Relaxed structures: Cr3Si

In Cr3Si, one Si atom in 8 was replaced by Na or Nb. All runs used one cell of 32 atoms, in which the atoms and the lattice relaxed.

Cr3Si (Pm-3n), relaxed in MS1 (VASP):
{"group": "Pm-3n", "cell": {"a": 4.464}, "sites": [["Cr", "6d", 0, 0.25, 0.5], ["Si", "2a", 0, 0, 0]]}

Na substituting for Si in Cr3Si (Pm-3n), 1 in 8, relaxed in r2SCAN (our DFT code):
{"group": "Im-3", "cell": {"a": 9.003}, "sites": [["Cr", "24g", 0, 0.1273, 0.2568], ["Cr", "24g", 0, 0.3738, 0.2498], ["Na", "2a", 0, 0, 0], ["Si", "6b", 0, 0, 0.5], ["Si", "8c", 0.25, 0.25, 0.25]]}

Na substituting for Si in Cr3Si (Pm-3n), 1 in 8, relaxed in PBEsol (our DFT code):
{"group": "Im-3", "cell": {"a": 8.972}, "sites": [["Cr", "24g", 0, 0.1272, 0.2567], ["Cr", "24g", 0, 0.3738, 0.2499], ["Na", "2a", 0, 0, 0], ["Si", "6b", 0, 0, 0.5], ["Si", "8c", 0.25, 0.25, 0.25]]}

Na substituting for Si in Cr3Si (Pm-3n), 1 in 8, relaxed in MS1 (VASP):
{"group": "Im-3", "cell": {"a": 8.971}, "sites": [["Cr", "24g", 0, 0.1278, 0.2569], ["Cr", "24g", 0, 0.3734, 0.2498], ["Na", "2a", 0, 0, 0], ["Si", "6b", 0, 0, 0.5], ["Si", "8c", 0.25, 0.25, 0.25]]}

Na substituting for Si in Cr3Si (Pm-3n), 1 in 8, relaxed in HSE06 (our DFT code):
{"group": "Im-3", "cell": {"a": 8.938}, "sites": [["Cr", "24g", 0, 0.1279, 0.2569], ["Cr", "24g", 0, 0.3732, 0.2498], ["Na", "2a", 0, 0, 0], ["Si", "6b", 0, 0, 0.5], ["Si", "8c", 0.25, 0.25, 0.25]]}

Na substituting for Si in Cr3Si (Pm-3n), 1 in 8, relaxed in HISS (our DFT code):
{"group": "Im-3", "cell": {"a": 8.88}, "sites": [["Cr", "24g", 0, 0.1266, 0.2563], ["Cr", "24g", 0, 0.3742, 0.2498], ["Na", "2a", 0, 0, 0], ["Si", "6b", 0, 0, 0.5], ["Si", "8c", 0.25, 0.25, 0.25]]}

Nb substituting for Si in Cr3Si (Pm-3n), 1 in 8, relaxed in r2SCAN (our DFT code):
{"group": "Im-3", "cell": {"a": 9.033}, "sites": [["Cr", "24g", 0, 0.128, 0.2578], ["Cr", "24g", 0, 0.3737, 0.2483], ["Nb", "2a", 0, 0, 0], ["Si", "6b", 0, 0, 0.5], ["Si", "8c", 0.25, 0.25, 0.25]]}

Nb substituting for Si in Cr3Si (Pm-3n), 1 in 8, relaxed in PBEsol (our DFT code):
{"group": "Im-3", "cell": {"a": 9.0}, "sites": [["Cr", "24g", 0, 0.128, 0.2573], ["Cr", "24g", 0, 0.3738, 0.2484], ["Nb", "2a", 0, 0, 0], ["Si", "6b", 0, 0, 0.5], ["Si", "8c", 0.25, 0.25, 0.25]]}

Nb substituting for Si in Cr3Si (Pm-3n), 1 in 8, relaxed in MS1 (VASP):
{"group": "Im-3", "cell": {"a": 9.003}, "sites": [["Cr", "24g", 0, 0.1279, 0.2579], ["Cr", "24g", 0, 0.3734, 0.2478], ["Nb", "2a", 0, 0, 0], ["Si", "6b", 0, 0, 0.5], ["Si", "8c", 0.25, 0.25, 0.25]]}

Nb substituting for Si in Cr3Si (Pm-3n), 1 in 8, relaxed in HSE06 (our DFT code):
{"group": "Im-3", "cell": {"a": 8.973}, "sites": [["Cr", "24g", 0, 0.1279, 0.2581], ["Cr", "24g", 0, 0.3735, 0.2477], ["Nb", "2a", 0, 0, 0], ["Si", "6b", 0, 0, 0.5], ["Si", "8c", 0.25, 0.25, 0.25]]}

Nb substituting for Si in Cr3Si (Pm-3n), 1 in 8, relaxed in HISS (our DFT code):
{"group": "Im-3", "cell": {"a": 8.929}, "sites": [["Cr", "24g", 0, 0.128, 0.2589], ["Cr", "24g", 0, 0.3731, 0.2466], ["Nb", "2a", 0, 0, 0], ["Si", "6b", 0, 0, 0.5], ["Si", "8c", 0.25, 0.25, 0.25]]}
